Relaxed structures: Cd4ZnTe5

In Cd4ZnTe5, one Te atom in 15 (site 3 of 5) was replaced by S or Bi. All runs used one cell of 30 atoms, in which the atoms and the lattice relaxed.

Cd4ZnTe5 (Cm), relaxed in r2SCAN:
{"group": "Cm", "cell": {"a": 15.158, "b": 4.565, "c": 11.209, "beta": 119.35}, "sites": [["Cd", "2a", 0.1041, 0.5, 0.4032], ["Cd", "2a", 0.196, 0, 0.7968], ["Cd", "2a", 0.3023, 0.5, 0.2088], ["Cd", "2a", 0.4962, 0.5, 0.9898], ["Te", "2a", 0.0976, 0.5, 0.1465], ["Te", "2a", 0.2114, 0, 0.5541], ["Te", "2a", 0.2975, 0.5, 0.9529], ["Te", "2a", 0.4045, 0, 0.3655], ["Te", "2a", 0.4899, 0.5, 0.7327], ["Zn", "2a", 0.4007, 0, 0.5997]]}

S substituting for Te (site 3 of 5) in Cd4ZnTe5 (Cm), 1 in 15, relaxed in r2SCAN:
30
Lattice="7.5074 -6.7995 0.0053 7.5074 6.7995 0.0053 -5.4532 0 9.7107" pbc="T T T"
Cd 7.528 -2.23 0.072
Cd 0.021 -0.037 0.067
Cd 7.435 2.266 0.117
Te 10.309 -2.275 0.535
Te 2.802 0.009 0.53
Te 10.258 2.266 0.457
Cd 3.497 -2.306 1.999
Cd 11.005 0.039 2.005
Cd 3.321 2.266 2.159
Te 6.272 -2.294 2.61
Te -1.236 0.027 2.605
Te 6.136 2.266 2.631
Zn 7.065 -4.533 3.915
Zn 6.815 0 3.9
Zn 6.815 4.533 3.9
Te 1.913 -2.234 4.348
S 1.888 2.266 4.33
Te 9.421 -0.033 4.353
Cd 2.615 0.174 5.678
Cd 2.615 4.359 5.678
Cd 2.739 -4.533 5.788
Te 5.556 -4.533 6.127
Te 5.421 0.01 6.156
Te 5.421 4.523 6.156
Cd 6.111 -2.267 7.712
Cd -1.397 0 7.707
Cd 6.167 2.266 7.682
Te 1.377 0.022 8.228
Te 1.377 4.511 8.228
Te 1.413 -4.533 8.284

S substituting for Te (site 3 of 5) in Cd4ZnTe5 (Cm), 1 in 15, relaxed in PBEsol:
30
Lattice="7.4343 -6.7361 0.0033 7.4343 6.7361 0.0033 -5.4025 0 9.6084" pbc="T T T"
Cd 7.454 -2.207 0.067
Cd 0.019 -0.038 0.064
Cd 7.358 2.245 0.112
Te 10.152 2.245 0.448
Te 10.207 -2.253 0.529
Te 2.772 0.008 0.526
Cd 3.461 -2.287 1.976
Cd 10.895 0.041 1.979
Cd 3.287 2.245 2.135
Te 6.208 -2.273 2.578
Te -1.226 0.028 2.575
Te 6.073 2.245 2.601
Zn 6.998 -4.491 3.868
Zn 6.748 -0.001 3.854
Zn 6.748 4.492 3.854
Te 1.898 -2.212 4.303
Te 9.332 -0.033 4.306
S 1.878 2.245 4.285
Cd 2.594 0.173 5.617
Cd 2.594 4.317 5.617
Cd 2.711 -4.491 5.726
Te 5.499 -4.491 6.06
Te 5.368 0.009 6.094
Te 5.368 4.481 6.094
Cd 6.047 -2.247 7.63
Cd -1.388 0.002 7.627
Cd 6.106 2.245 7.601
Te 1.36 0.022 8.138
Te 1.36 4.469 8.138
Te 1.399 -4.491 8.197

Bi substituting for Te (site 3 of 5) in Cd4ZnTe5 (Cm), 1 in 15, relaxed in r2SCAN:
30
Lattice="7.6375 -6.8196 0.0211 7.6375 6.8196 0.0211 -5.5272 0 9.7506" pbc="T T T"
Cd 7.645 -2.281 0.136
Cd 0.008 0.007 0.115
Cd 7.669 2.273 0.109
Te 10.458 -2.3 0.474
Te 2.82 0.027 0.453
Te 10.474 2.273 0.489
Cd 3.499 -2.249 1.983
Cd 11.137 -0.024 2.004
Cd 3.557 2.273 2.05
Te 6.269 -2.255 2.613
Te -1.368 -0.018 2.592
Te 6.344 2.273 2.617
Zn 6.908 -4.546 3.925
Zn 6.951 -0.005 3.924
Zn 6.951 4.551 3.924
Bi 1.885 2.273 4.348
Te 1.938 -2.266 4.358
Te 9.575 -0.007 4.379
Cd 2.729 -4.546 5.846
Cd 2.798 0.022 5.834
Cd 2.798 4.524 5.834
Te 5.541 -4.546 6.215
Te 5.614 -0.016 6.222
Te 5.614 4.562 6.222
Cd -1.322 0.021 7.73
Cd 6.285 2.273 7.744
Cd 6.315 -2.294 7.751
Te 1.408 -4.546 8.345
Te 1.44 -0.003 8.34
Te 1.44 4.549 8.34

Bi substituting for Te (site 3 of 5) in Cd4ZnTe5 (Cm), 1 in 15, relaxed in PBEsol:
30
Lattice="7.5322 -6.7551 0.0183 7.5322 6.7551 0.0183 -5.4544 0 9.6828" pbc="T T T"
Cd 7.534 -2.262 0.139
Cd 0.002 0.01 0.12
Cd 7.558 2.252 0.104
Te 2.787 0.02 0.437
Te 10.319 -2.272 0.456
Te 10.335 2.252 0.484
Cd 3.443 -2.224 1.967
Cd 10.975 -0.027 1.985
Cd 3.486 2.252 2.014
Te 6.185 -2.237 2.596
Te -1.347 -0.015 2.578
Te 6.25 2.252 2.587
Zn 6.802 -4.503 3.89
Zn 6.853 0.002 3.886
Zn 6.853 4.501 3.886
Te 1.922 -2.242 4.332
Bi 1.876 2.252 4.313
Te 9.454 -0.01 4.351
Cd 2.69 -4.503 5.805
Cd 2.747 0.027 5.807
Cd 2.747 4.476 5.807
Te 5.474 -4.503 6.173
Te 5.538 -0.011 6.172
Te 5.538 4.515 6.172
Cd 6.223 -2.265 7.687
Cd -1.309 0.013 7.669
Cd 6.19 2.252 7.687
Te 1.391 -4.503 8.286
Te 1.422 -0.01 8.289
Te 1.422 4.513 8.289
